Relaxed structures: MgCd2Zn5O8

One point defect at a time was put into MgCd2Zn5O8: O vacancy (site 2 of 8); O interstitial. The perfect cell has 32 atoms. Its lattice was held, and the atoms relaxed.

MgCd2Zn5O8 (Pm), relaxed in HSE06:
{"group": "Pm", "cell": {"a": 5.746, "b": 3.323, "c": 10.834, "beta": 90.01}, "sites": [["Cd", "1a", 0.0002, 0, 0.7536], ["Cd", "1b", 0.5001, 0.5, 0.7555], ["Mg", "1b", 0.5016, 0.5, 0.2491], ["O", "1a", 0.0001, 0, 0.9575], ["O", "1a", 0.665, 0, 0.196], ["O", "1a", 0.6655, 0, 0.6685], ["O", "1a", 0.9999, 0, 0.4325], ["O", "1b", 0.1675, 0.5, 0.6679], ["O", "1b", 0.1681, 0.5, 0.1959], ["O", "1b", 0.5, 0.5, 0.9596], ["O", "1b", 0.5004, 0.5, 0.4305], ["Zn", "1a", 0.6651, 0, 0.4876], ["Zn", "1a", 0.6681, 0, 0.0143], ["Zn", "1a", 0.9986, 0, 0.2503], ["Zn", "1b", 0.165, 0.5, 0.0142], ["Zn", "1b", 0.1681, 0.5, 0.4869]]}

MgCd2Zn5O8 (Pm), relaxed in r2SCAN+rVV10:
{"group": "Pm", "cell": {"a": 5.695, "b": 3.295, "c": 10.826, "beta": 90.01}, "sites": [["Cd", "1a", 0.0004, 0, 0.7551], ["Cd", "1b", 0.4999, 0.5, 0.7574], ["Mg", "1b", 0.5019, 0.5, 0.2491], ["O", "1a", 0.0004, 0, 0.9585], ["O", "1a", 0.6653, 0, 0.6665], ["O", "1a", 0.6655, 0, 0.1956], ["O", "1a", 0.9998, 0, 0.4318], ["O", "1b", 0.1675, 0.5, 0.1958], ["O", "1b", 0.1675, 0.5, 0.6655], ["O", "1b", 0.4999, 0.5, 0.9608], ["O", "1b", 0.5007, 0.5, 0.43], ["Zn", "1a", 0.665, 0, 0.4874], ["Zn", "1a", 0.6683, 0, 0.0148], ["Zn", "1a", 0.9985, 0, 0.2504], ["Zn", "1b", 0.1646, 0.5, 0.0149], ["Zn", "1b", 0.1681, 0.5, 0.4864]]}

A neutral O vacancy (site 2 of 8) in MgCd2Zn5O8 (Pm), 32-atom cell, relaxed in HSE06:
31
Lattice="5.746 -3.3227 0.0003 -5.746 -3.3227 -0.0003 -0.0005 -3.3227 -10.8345" pbc="T T T"
Zn -0.942 -8.286 -10.655
Zn -3.835 -6.645 -10.686
Zn 1.884 -6.645 -10.665
Zn -0.942 -5.005 -10.655
O -0.956 -8.284 -8.682
O -3.824 -6.645 -8.715
O 1.891 -6.645 -8.687
O -0.956 -5.007 -8.682
Mg -2.889 -4.985 -8.142
Mg 2.857 -4.983 -8.142
Zn 0.007 -3.323 -8.132
Zn 0.005 -6.645 -7.873
O -2.875 -4.981 -6.17
O 2.871 -4.987 -6.17
O -0.006 -3.323 -6.147
Zn 1.905 -6.645 -5.582
Zn -0.94 -5.033 -5.613
Zn 4.806 -4.935 -5.612
Zn 1.922 -3.323 -5.548
O -0.951 -5.013 -3.653
O 4.795 -4.955 -3.653
O 1.906 -6.645 -3.625
O 1.925 -3.323 -3.588
Cd -2.86 -4.978 -2.665
Cd 2.886 -4.99 -2.664
Cd -0.021 -3.323 -2.718
Cd 0 -6.645 -2.643
O -0.006 -3.323 -0.5
O -0.008 -6.645 -0.445
O -2.871 -4.988 -0.443
O 2.875 -4.98 -0.443

A neutral O vacancy (site 2 of 8) in MgCd2Zn5O8 (Pm), 32-atom cell, relaxed in PBEsol:
31
Lattice="5.7057 -3.303 0.0004 -5.7057 -3.303 -0.0004 -0.0007 -3.303 -10.8394" pbc="T T T"
Zn -3.809 -6.606 -10.695
Zn 1.862 -6.606 -10.668
Zn -0.932 -8.232 -10.648
Zn -0.932 -4.98 -10.648
O -0.938 -8.225 -8.678
O -3.806 -6.606 -8.732
O 1.855 -6.606 -8.693
O -0.938 -4.987 -8.678
Mg -2.875 -4.956 -8.148
Mg 2.831 -4.953 -8.148
Zn 0.008 -3.303 -8.137
Zn 0.005 -6.606 -7.829
O -2.856 -4.953 -6.171
O 2.849 -4.956 -6.171
O -0.006 -3.303 -6.156
Zn 1.878 -6.606 -5.592
Zn -0.922 -5.024 -5.635
Zn 4.784 -4.885 -5.635
Zn 1.907 -3.303 -5.541
O -0.937 -4.996 -3.69
O 4.768 -4.913 -3.689
O 1.887 -6.606 -3.65
O 1.915 -3.303 -3.596
Cd 2.875 -4.966 -2.653
Cd -2.831 -4.943 -2.653
Cd -0.033 -3.303 -2.718
Cd 0 -6.606 -2.62
O -0.011 -3.303 -0.505
O -0.014 -6.606 -0.432
O -2.848 -4.962 -0.435
O 2.858 -4.947 -0.434

A neutral O vacancy (site 2 of 8) in MgCd2Zn5O8 (Pm), 32-atom cell, relaxed in r2SCAN:
31
Lattice="5.717 -3.3074 0.0003 -5.717 -3.3074 -0.0003 -0.0006 -3.3074 -10.8501" pbc="T T T"
Zn -0.935 -8.242 -10.655
Zn -3.816 -6.615 -10.698
Zn 1.867 -6.615 -10.673
Zn -0.935 -4.987 -10.655
O -0.946 -8.237 -8.687
O -3.809 -6.615 -8.732
O 1.866 -6.615 -8.698
O -0.946 -4.992 -8.687
Mg -2.879 -4.961 -8.155
Mg 2.838 -4.961 -8.154
Zn 0.006 -3.307 -8.144
Zn 0.004 -6.615 -7.833
O -2.861 -4.958 -6.184
O 2.856 -4.964 -6.184
O -0.008 -3.307 -6.163
Zn 1.886 -6.615 -5.6
Zn -0.923 -5.032 -5.643
Zn 4.794 -4.89 -5.642
Zn 1.911 -3.307 -5.555
O 1.891 -6.615 -3.655
O -0.942 -5.002 -3.695
O 4.775 -4.92 -3.694
O 1.919 -3.307 -3.608
Cd -2.838 -4.951 -2.659
Cd 2.879 -4.971 -2.659
Cd -0.03 -3.307 -2.726
Cd 0 -6.615 -2.624
O -0.01 -3.307 -0.502
O -0.012 -6.615 -0.427
O -2.854 -4.967 -0.432
O 2.863 -4.955 -0.432

A neutral O vacancy (site 2 of 8) in MgCd2Zn5O8 (Pm), 32-atom cell, relaxed in r2SCAN+rVV10:
31
Lattice="5.6949 -3.2949 0.0003 -5.6949 -3.2949 -0.0003 -0.0005 -3.2949 -10.8259" pbc="T T T"
Zn -3.798 -6.59 -10.676
Zn 1.86 -6.59 -10.651
Zn -0.93 -8.209 -10.628
Zn -0.93 -4.971 -10.628
O -0.939 -8.202 -8.665
O -3.792 -6.59 -8.714
O 1.857 -6.59 -8.679
O -0.939 -4.978 -8.665
Mg -2.866 -4.942 -8.135
Mg 2.829 -4.942 -8.135
Zn 0.007 -3.295 -8.125
Zn 0.007 -6.59 -7.805
O -2.85 -4.938 -6.17
O 2.845 -4.947 -6.17
O -0.01 -3.295 -6.148
Zn 1.861 -6.59 -5.592
Zn -0.915 -5.022 -5.634
Zn 4.78 -4.863 -5.634
Zn 1.903 -3.295 -5.543
O 1.878 -6.59 -3.651
O -0.938 -4.988 -3.692
O 4.757 -4.897 -3.692
O 1.911 -3.295 -3.602
Cd 2.868 -4.955 -2.652
Cd -2.827 -4.93 -2.652
Cd -0.034 -3.295 -2.723
Cd -0.002 -6.59 -2.607
O -0.009 -3.295 -0.506
O -0.012 -6.59 -0.419
O -2.841 -4.949 -0.432
O 2.854 -4.936 -0.432

A neutral O interstitial in MgCd2Zn5O8 (Pm), 32-atom cell, relaxed in HSE06:
33
Lattice="5.746 -3.3227 0.0003 -5.746 -3.3227 -0.0003 -0.0005 -3.3227 -10.8345" pbc="T T T"
Zn -0.988 -8.438 -10.566
Zn -3.826 -6.639 -10.614
Zn 2.048 -6.647 -10.604
Zn -1.007 -4.861 -10.586
O 1.977 -6.667 -8.655
O -0.927 -5.016 -8.66
O -0.95 -8.355 -8.612
O -3.799 -6.666 -8.642
Zn 0.061 -6.686 -8.122
Mg -2.853 -5.009 -8.091
Mg 2.874 -5.005 -8.087
Zn 0.05 -3.358 -8.024
O 0.065 -6.662 -6.165
O 2.878 -5.021 -6.152
O -2.841 -4.997 -6.145
O 0.039 -3.348 -6.052
Zn -0.944 -5.064 -5.553
Zn 4.784 -4.949 -5.606
Zn 1.959 -6.67 -5.482
Zn 2.018 -3.347 -5.53
O 4.732 -4.843 -3.682
O -0.953 -5.099 -3.606
O 2.069 -3.348 -3.581
O -3.786 -3.347 -3.524
Cd 0.019 -3.295 -3.198
Cd 0.042 -6.685 -2.566
Cd -2.815 -4.999 -2.577
Cd 2.928 -5.021 -2.55
O -0.376 -2.763 -1.098
O 0.038 -6.654 -0.375
O -2.849 -4.984 -0.362
O 2.873 -5 -0.351
O 0.298 -3.838 -0.42

A neutral O interstitial in MgCd2Zn5O8 (Pm), 32-atom cell, relaxed in PBEsol:
33
Lattice="5.7057 -3.303 0.0004 -5.7057 -3.303 -0.0004 -0.0007 -3.303 -10.8394" pbc="T T T"
Zn -0.937 -8.504 -10.57
Zn -3.768 -6.661 -10.623
Zn 1.964 -6.632 -10.627
Zn -1.01 -4.942 -10.584
O -3.778 -6.631 -8.658
O 1.926 -6.629 -8.683
O -0.919 -4.989 -8.659
O -0.932 -8.31 -8.637
Zn 0.045 -6.651 -8.104
Mg -2.848 -4.975 -8.102
Mg 2.85 -4.983 -8.101
Zn 0.056 -3.345 -8.025
O 0.068 -6.595 -6.157
O 2.856 -4.966 -6.154
O -2.81 -4.931 -6.149
O 0.053 -3.282 -6.062
Zn -0.923 -4.985 -5.55
Zn 4.747 -4.894 -5.593
Zn 1.951 -6.608 -5.468
Zn 2.017 -3.293 -5.521
O 4.664 -4.722 -3.678
O -0.864 -4.952 -3.627
O 2.111 -3.225 -3.581
O -3.743 -3.295 -3.53
Cd 0.078 -3.123 -3.151
Cd 0.05 -6.556 -2.555
Cd -2.691 -4.873 -2.532
Cd 2.87 -4.927 -2.521
O -0.68 -3.003 -1.059
O 0.333 -3.992 -0.612
O 0.064 -0.155 -0.383
O -2.81 -5.021 -0.337
O 2.821 -4.995 -0.334

A neutral O interstitial in MgCd2Zn5O8 (Pm), 32-atom cell, relaxed in r2SCAN:
33
Lattice="5.717 -3.3074 0.0003 -5.717 -3.3074 -0.0003 -0.0006 -3.3074 -10.8501" pbc="T T T"
Zn -0.941 -8.494 -10.6
Zn -3.781 -6.664 -10.629
Zn 1.961 -6.637 -10.631
Zn -1.02 -4.941 -10.581
O -0.933 -8.309 -8.663
O -3.781 -6.634 -8.66
O 1.93 -6.628 -8.687
O -0.93 -4.986 -8.656
Zn 0.042 -6.651 -8.106
Mg -2.857 -4.974 -8.107
Mg 2.863 -4.982 -8.113
Zn 0.055 -3.337 -8.035
O 0.069 -6.604 -6.161
O 2.873 -4.97 -6.171
O -2.818 -4.935 -6.162
O 0.057 -3.289 -6.07
Zn -0.927 -4.991 -5.562
Zn 4.765 -4.904 -5.592
Zn 1.958 -6.61 -5.478
Zn 2.023 -3.297 -5.533
O 4.709 -4.767 -3.675
O -0.882 -4.983 -3.636
O 2.121 -3.239 -3.592
O -3.741 -3.283 -3.537
Cd 0.088 -3.177 -3.128
Cd 0.059 -6.577 -2.564
Cd -2.711 -4.881 -2.539
Cd 2.907 -4.93 -2.521
O -0.734 -3.029 -1.028
O 0.349 -3.992 -0.658
O 0.056 -0.153 -0.376
O -2.827 -5.025 -0.333
O 2.82 -4.993 -0.323

A neutral O interstitial in MgCd2Zn5O8 (Pm), 32-atom cell, relaxed in r2SCAN+rVV10:
33
Lattice="5.6949 -3.2949 0.0003 -5.6949 -3.2949 -0.0003 -0.0005 -3.2949 -10.8259" pbc="T T T"
Zn -0.941 -8.486 -10.578
Zn -3.77 -6.656 -10.605
Zn 1.929 -6.625 -10.612
Zn -1.02 -4.952 -10.559
O 1.915 -6.608 -8.673
O -0.931 -8.282 -8.648
O -3.769 -6.614 -8.641
O -0.929 -4.971 -8.637
Zn 0.036 -6.63 -8.084
Mg -2.85 -4.958 -8.091
Mg 2.849 -4.969 -8.097
Zn 0.052 -3.33 -8.014
O -2.803 -4.908 -6.151
O 2.864 -4.948 -6.158
O 0.071 -6.573 -6.145
O 0.063 -3.267 -6.055
Zn 4.747 -4.88 -5.576
Zn 1.952 -6.581 -5.461
Zn -0.92 -4.963 -5.548
Zn 2.022 -3.279 -5.519
O 4.692 -4.724 -3.663
O -0.86 -4.931 -3.63
O 2.139 -3.203 -3.583
O -3.722 -3.259 -3.527
Cd 0.112 -3.128 -3.118
Cd 0.063 -6.523 -2.551
Cd 2.899 -4.896 -2.507
Cd -2.676 -4.835 -2.519
O -0.771 -3.059 -1.031
O 0.342 -4.008 -0.694
O 0.052 -0.181 -0.375
O -2.824 -5.026 -0.328
O 2.8 -4.988 -0.319
